Relaxed structures: Fe2Ni

In Fe2Ni, one Fe atom in 18 was replaced by Zn or Mo. All runs used one cell of 27 atoms, in which the atoms and the lattice relaxed.

Fe2Ni (P-3m1), spin-polarized, relaxed in PBE (GPAW):
{"group": "P-3m1", "cell": {"a": 4.037, "c": 2.47}, "sites": [["Fe", "2d", "1/3", "2/3", 0.3435], ["Ni", "1a", 0, 0, 0]]}

Zn substituting for Fe in Fe2Ni (P-3m1), 1 in 18, spin-polarized, relaxed in PBE (GPAW):
{"group": "R3m", "cell": {"a": 12.125, "c": 7.429}, "sites": [["Fe", "3a", 0, 0, 0.1212], ["Fe", "3a", 0, 0, 0.4438], ["Fe", "9b", 0.2199, 0.11, 0.003], ["Fe", "9b", 0.2219, 0.4437, 0.3344], ["Fe", "9b", 0.222, 0.111, 0.3356], ["Fe", "18c", 0.0002, 0.3331, 0.7711], ["Ni", "9b", 0.1082, 0.5541, 0.5569], ["Ni", "9b", 0.1087, 0.5544, 0.2213], ["Ni", "9b", 0.1095, 0.5548, 0.8894], ["Zn", "3a", 0, 0, 0.7865]]}

Mo substituting for Fe in Fe2Ni (P-3m1), 1 in 18, spin-polarized, relaxed in PBE (GPAW) (doubtful):
{"group": "R3m", "cell": {"a": 12.15, "c": 7.409}, "sites": [["Fe", "3a", 0, 0, 0.1052], ["Fe", "3a", 0, 0, 0.4352], ["Fe", "9b", 0.2192, 0.1096, 0.3386], ["Fe", "9b", 0.2208, 0.4415, 0.3386], ["Fe", "9b", 0.2221, 0.1111, 0.0034], ["Fe", "18c", 0.0013, 0.3335, 0.1059], ["Mo", "3a", 0, 0, 0.7682], ["Ni", "9b", 0.1038, 0.5519, 0.5586], ["Ni", "9b", 0.1102, 0.2204, 0.2226], ["Ni", "9b", 0.1102, 0.5551, 0.2233]]}
